Relaxed structures: RhCo

Biaxial strain was applied to RhCo in the (0001) plane. Positive strain is tensile. The atoms and the rest of the lattice relaxed, so that the only stress is the imposed one.

RhCo (P3m1), -2.4% biaxial strain in the (0001) plane, spin-polarized, relaxed in PBEsol (VASP):
{"group": "P3m1", "cell": {"a": 2.541, "c": 8.398}, "sites": [["Co", "1a", 0, 0, 0.4881], ["Co", "1b", "1/3", "2/3", 0.2605], ["Rh", "1a", 0, 0, 0.0112], ["Rh", "1c", "2/3", "1/3", 0.7402]]}

RhCo (P3m1), -1.2% biaxial strain in the (0001) plane, spin-polarized, relaxed in PBEsol (VASP):
{"group": "P3m1", "cell": {"a": 2.572, "c": 8.335}, "sites": [["Co", "1a", 0, 0, 0.4882], ["Co", "1b", "1/3", "2/3", 0.2605], ["Rh", "1a", 0, 0, 0.0111], ["Rh", "1c", "2/3", "1/3", 0.7402]]}

RhCo (P3m1), +1.2% biaxial strain in the (0001) plane, spin-polarized, relaxed in PBEsol (VASP):
{"group": "P3m1", "cell": {"a": 2.634, "c": 8.208}, "sites": [["Co", "1a", 0, 0, 0.4882], ["Co", "1b", "1/3", "2/3", 0.2606], ["Rh", "1a", 0, 0, 0.011], ["Rh", "1c", "2/3", "1/3", 0.7402]]}

RhCo (P3m1), +2.4% biaxial strain in the (0001) plane, spin-polarized, relaxed in PBEsol (VASP):
{"group": "P3m1", "cell": {"a": 2.665, "c": 8.145}, "sites": [["Co", "1a", 0, 0, 0.4882], ["Co", "1b", "1/3", "2/3", 0.2607], ["Rh", "1a", 0, 0, 0.0109], ["Rh", "1c", "2/3", "1/3", 0.7401]]}

RhCo (P3m1), +2.4% biaxial strain in the (0001) plane, other dimensions held, spin-polarized, relaxed in PBEsol (VASP):
{"group": "P3m1", "cell": {"a": 2.665, "c": 8.272}, "sites": [["Co", "1a", 0, 0, 0.4885], ["Co", "1b", "1/3", "2/3", 0.2604], ["Rh", "1a", 0, 0, 0.0107], ["Rh", "1c", "2/3", "1/3", 0.7404]]}
